Relaxed structures: CdSiP2

In CdSiP2, one Cd atom in 8 was replaced by Mg, Sn or W. All runs used one cell of 32 atoms, in which the atoms and the lattice relaxed.

Mg substituting for Cd in CdSiP2 (I-42d), 1 in 8, relaxed in r2SCAN:
{"group": "I-4", "cell": {"a": 8.059, "c": 20.885}, "sites": [["Cd", "2b", 0, 0, 0.5], ["Cd", "2c", 0, 0.5, 0.25], ["Cd", "2d", 0, 0.5, 0.75], ["Cd", "8g", 0.2475, 0.7503, 0.1243], ["Mg", "2a", 0, 0, 0], ["P", "8g", 0.0223, 0.2731, 0.5628], ["P", "8g", 0.0225, 0.7727, 0.3128], ["P", "8g", 0.0232, 0.7733, 0.8124], ["P", "8g", 0.0252, 0.2709, 0.0611], ["Si", "4e", 0, 0, 0.2503], ["Si", "4f", 0, 0.5, 0.5001], ["Si", "8g", 0.2498, 0.75, 0.3751]]}

Mg substituting for Cd in CdSiP2 (I-42d), 1 in 8, relaxed in PBEsol:
{"group": "I-4", "cell": {"a": 7.997, "c": 20.899}, "sites": [["Cd", "2b", 0, 0, 0.5], ["Cd", "2c", 0, 0.5, 0.25], ["Cd", "2d", 0, 0.5, 0.75], ["Cd", "8g", 0.2473, 0.7506, 0.1242], ["Mg", "2a", 0, 0, 0], ["P", "8g", 0.0203, 0.7712, 0.3127], ["P", "8g", 0.0205, 0.2714, 0.5627], ["P", "8g", 0.0215, 0.7715, 0.8125], ["P", "8g", 0.024, 0.2703, 0.0614], ["Si", "4e", 0, 0, 0.2502], ["Si", "4f", 0, 0.5, 0.5001], ["Si", "8g", 0.2494, 0.7504, 0.375]]}

Sn substituting for Cd in CdSiP2 (I-42d), 1 in 8, spin-polarized, relaxed in r2SCAN:
{"group": "I-4", "cell": {"a": 8.151, "c": 20.698}, "sites": [["Cd", "2b", 0, 0, 0.5], ["Cd", "2c", 0, 0.5, 0.25], ["Cd", "2d", 0, 0.5, 0.75], ["Cd", "8g", 0.2477, 0.7502, 0.6255], ["P", "8g", 0.0232, 0.7743, 0.3119], ["P", "8g", 0.0235, 0.7731, 0.8129], ["P", "8g", 0.0236, 0.2732, 0.5621], ["P", "8g", 0.0245, 0.2835, 0.0654], ["Si", "4e", 0, 0, 0.2492], ["Si", "4f", 0, 0.5, 0.5], ["Si", "8g", 0.2477, 0.2488, 0.6256], ["Sn", "2a", 0, 0, 0]]}

Sn substituting for Cd in CdSiP2 (I-42d), 1 in 8, spin-polarized, relaxed in PBEsol:
{"group": "I-4", "cell": {"a": 8.054, "c": 20.81}, "sites": [["Cd", "2b", 0, 0, 0.5], ["Cd", "2c", 0, 0.5, 0.25], ["Cd", "2d", 0, 0.5, 0.75], ["Cd", "8g", 0.2472, 0.7494, 0.6256], ["P", "8g", 0.021, 0.7718, 0.3122], ["P", "8g", 0.0217, 0.7715, 0.8126], ["P", "8g", 0.0217, 0.2816, 0.065], ["P", "8g", 0.0222, 0.2709, 0.5623], ["Si", "4e", 0, 0, 0.2496], ["Si", "4f", 0, 0.5, 0.5009], ["Si", "8g", 0.2479, 0.2493, 0.6257], ["Sn", "2a", 0, 0, 0]]}

W substituting for Cd in CdSiP2 (I-42d), 1 in 8, relaxed in r2SCAN:
{"group": "I-4", "cell": {"a": 7.954, "c": 21.241}, "sites": [["Cd", "2b", 0, 0, 0.5], ["Cd", "2c", 0, 0.5, 0.25], ["Cd", "2d", 0, 0.5, 0.75], ["Cd", "8g", 0.2454, 0.2472, 0.8767], ["P", "8g", 0.0204, 0.7698, 0.3143], ["P", "8g", 0.0217, 0.7732, 0.8108], ["P", "8g", 0.0243, 0.2725, 0.5633], ["P", "8g", 0.0247, 0.2531, 0.0575], ["Si", "4e", 0, 0, 0.2521], ["Si", "4f", 0, 0.5, 0.5017], ["Si", "8g", 0.2469, 0.7524, 0.8744], ["W", "2a", 0, 0, 0]]}

W substituting for Cd in CdSiP2 (I-42d), 1 in 8, relaxed in PBEsol:
{"group": "I-4", "cell": {"a": 7.894, "c": 21.233}, "sites": [["Cd", "2b", 0, 0, 0.5], ["Cd", "2c", 0, 0.5, 0.25], ["Cd", "2d", 0, 0.5, 0.75], ["Cd", "8g", 0.2441, 0.2472, 0.8774], ["P", "8g", 0.0176, 0.768, 0.3145], ["P", "8g", 0.0197, 0.7718, 0.8108], ["P", "8g", 0.0237, 0.2708, 0.5632], ["P", "8g", 0.0243, 0.2517, 0.0574], ["Si", "4e", 0, 0, 0.2523], ["Si", "4f", 0, 0.5, 0.5015], ["Si", "8g", 0.2471, 0.7526, 0.8741], ["W", "2a", 0, 0, 0]]}
